Relaxed structures: Mg2HfGeO6

The Mg and Hf atoms of Mg2HfGeO6 were arranged in different patterns on the sites that they share. All patterns used one cell of 20 atoms with 6 of these sites, and the atoms and the lattice relaxed.

Mg2HfGeO6 (R3), R3 order with 46% unlike pairs, relaxed in HSE06 (VASP):
{"group": "R3", "cell": {"a": 5.123, "c": 13.815}, "sites": [["Ge", "3a", 0, 0, 0.3498], ["Hf", "3a", 0, 0, 0.6437], ["Mg", "3a", 0, 0, 0.1422], ["Mg", "3a", 0, 0, 0.8558], ["O", "9b", 0.0408, 0.3377, 0.4141], ["O", "9b", 0.0477, 0.6749, 0.922]]}

Mg2HfGeO6 (R3), R3 order with 46% unlike pairs, relaxed in PBEsol (VASP):
{"group": "R3", "cell": {"a": 5.136, "c": 13.81}, "sites": [["Ge", "3a", 0, 0, 0.3504], ["Hf", "3a", 0, 0, 0.643], ["Mg", "3a", 0, 0, 0.142], ["Mg", "3a", 0, 0, 0.8557], ["O", "9b", 0.0419, 0.3401, 0.4147], ["O", "9b", 0.0473, 0.6747, 0.9216]]}

Mg2HfGeO6 (R3), R3 order with 46% unlike pairs, relaxed in r2SCAN (VASP):
{"group": "R3", "cell": {"a": 5.126, "c": 13.798}, "sites": [["Ge", "3a", 0, 0, 0.35], ["Hf", "3a", 0, 0, 0.6431], ["Mg", "3a", 0, 0, 0.1424], ["Mg", "3a", 0, 0, 0.8552], ["O", "9b", 0.0405, 0.3388, 0.4147], ["O", "9b", 0.0478, 0.6758, 0.9217]]}

Mg2HfGeO6 (R3), R3 order with 100% unlike pairs, relaxed in HSE06 (VASP):
{"group": "R3", "cell": {"a": 5.111, "c": 13.715}, "sites": [["Ge", "3a", 0, 0, 0.3491], ["Hf", "3a", 0, 0, 0.8536], ["Mg", "3a", 0, 0, 0.1389], ["Mg", "3a", 0, 0, 0.6435], ["O", "9b", 0.0395, 0.3362, 0.4161], ["O", "9b", 0.0508, 0.682, 0.9223]]}

Mg2HfGeO6 (R3), R3 order with 100% unlike pairs, relaxed in PBEsol (VASP):
{"group": "R3", "cell": {"a": 5.126, "c": 13.726}, "sites": [["Ge", "3a", 0, 0, 0.3494], ["Hf", "3a", 0, 0, 0.8536], ["Mg", "3a", 0, 0, 0.1387], ["Mg", "3a", 0, 0, 0.6431], ["O", "9b", 0.0401, 0.3378, 0.4163], ["O", "9b", 0.0503, 0.6818, 0.922]]}

Mg2HfGeO6 (R3), R3 order with 100% unlike pairs, relaxed in r2SCAN (VASP):
{"group": "R3", "cell": {"a": 5.113, "c": 13.73}, "sites": [["Ge", "3a", 0, 0, 0.3491], ["Hf", "3a", 0, 0, 0.8538], ["Mg", "3a", 0, 0, 0.1393], ["Mg", "3a", 0, 0, 0.644], ["O", "9b", 0.0384, 0.3371, 0.416], ["O", "9b", 0.0494, 0.6802, 0.922]]}

Mg2HfGeO6 (R3), R3 order with 54% unlike pairs, relaxed in HSE06 (VASP):
{"group": "R3", "cell": {"a": 5.121, "c": 27.453}, "sites": [["Ge", "3a", 0, 0, 0.1737], ["Ge", "3a", 0, 0, 0.6777], ["Hf", "3a", 0, 0, 0.8169], ["Hf", "3a", 0, 0, 0.9314], ["Mg", "3a", 0, 0, 0.0685], ["Mg", "3a", 0, 0, 0.3264], ["Mg", "3a", 0, 0, 0.423], ["Mg", "3a", 0, 0, 0.5715], ["O", "9b", 0.0068, 0.2946, 0.6267], ["O", "9b", 0.0116, 0.6299, 0.5402], ["O", "9b", 0.0183, 0.2984, 0.1287], ["O", "9b", 0.0347, 0.6993, 0.3747]]}

Mg2HfGeO6 (R3), R3 order with 54% unlike pairs, relaxed in PBEsol (VASP):
{"group": "R3", "cell": {"a": 5.136, "c": 27.426}, "sites": [["Ge", "3a", 0, 0, 0.174], ["Ge", "3a", 0, 0, 0.6779], ["Hf", "3a", 0, 0, 0.8164], ["Hf", "3a", 0, 0, 0.9313], ["Mg", "3a", 0, 0, 0.0685], ["Mg", "3a", 0, 0, 0.3262], ["Mg", "3a", 0, 0, 0.4233], ["Mg", "3a", 0, 0, 0.5712], ["O", "9b", 0.0059, 0.2946, 0.6266], ["O", "9b", 0.0141, 0.6316, 0.5403], ["O", "9b", 0.0191, 0.2991, 0.1285], ["O", "9b", 0.0339, 0.7003, 0.375]]}

Mg2HfGeO6 (R3), R3 order with 54% unlike pairs, relaxed in r2SCAN (VASP):
{"group": "R3", "cell": {"a": 5.124, "c": 27.42}, "sites": [["Ge", "3a", 0, 0, 0.3223], ["Ge", "3a", 0, 0, 0.8261], ["Hf", "3a", 0, 0, 0.0686], ["Hf", "3a", 0, 0, 0.1836], ["Mg", "3a", 0, 0, 0.4286], ["Mg", "3a", 0, 0, 0.5769], ["Mg", "3a", 0, 0, 0.6735], ["Mg", "3a", 0, 0, 0.9312], ["O", "9b", 0.0008, 0.6341, 0.9584], ["O", "9b", 0.0442, 0.3726, 0.04], ["O", "9b", 0.0469, 0.7013, 0.7931], ["O", "9b", 0.0536, 0.3675, 0.5383]]}

Mg2HfGeO6 (R3), R3 order with 23% unlike pairs, relaxed in HSE06 (VASP):
{"group": "R3", "cell": {"a": 5.168, "c": 27.243}, "sites": [["Ge", "3a", 0, 0, 0.1676], ["Ge", "3a", 0, 0, 0.6817], ["Hf", "3a", 0, 0, 0.5661], ["Hf", "3a", 0, 0, 0.9305], ["Mg", "3a", 0, 0, 0.0708], ["Mg", "3a", 0, 0, 0.3267], ["Mg", "3a", 0, 0, 0.4282], ["Mg", "3a", 0, 0, 0.816], ["O", "9b", 0.0013, 0.6386, 0.0394], ["O", "9b", 0.0041, 0.2876, 0.6242], ["O", "9b", 0.0061, 0.6309, 0.5437], ["O", "9b", 0.0176, 0.3012, 0.1301]]}

Mg2HfGeO6 (R3), R3 order with 23% unlike pairs, relaxed in PBEsol (VASP):
{"group": "R3", "cell": {"a": 5.179, "c": 27.188}, "sites": [["Ge", "3a", 0, 0, 0.3185], ["Ge", "3a", 0, 0, 0.832], ["Hf", "3a", 0, 0, 0.0691], ["Hf", "3a", 0, 0, 0.4345], ["Mg", "3a", 0, 0, 0.1838], ["Mg", "3a", 0, 0, 0.572], ["Mg", "3a", 0, 0, 0.6739], ["Mg", "3a", 0, 0, 0.9292], ["O", "9b", 0.0301, 0.693, 0.2938], ["O", "9b", 0.0443, 0.7029, 0.7893], ["O", "9b", 0.049, 0.364, 0.5366], ["O", "9b", 0.0493, 0.3807, 0.0426]]}

Mg2HfGeO6 (R3), R3 order with 23% unlike pairs, relaxed in r2SCAN (VASP):
{"group": "R3", "cell": {"a": 5.169, "c": 27.214}, "sites": [["Ge", "3a", 0, 0, 0.3186], ["Ge", "3a", 0, 0, 0.8322], ["Hf", "3a", 0, 0, 0.0689], ["Hf", "3a", 0, 0, 0.4347], ["Mg", "3a", 0, 0, 0.1836], ["Mg", "3a", 0, 0, 0.5721], ["Mg", "3a", 0, 0, 0.6733], ["Mg", "3a", 0, 0, 0.9289], ["O", "9b", 0.029, 0.6927, 0.2938], ["O", "9b", 0.0436, 0.7032, 0.7896], ["O", "9b", 0.0483, 0.3802, 0.0424], ["O", "9b", 0.0487, 0.3639, 0.5367]]}
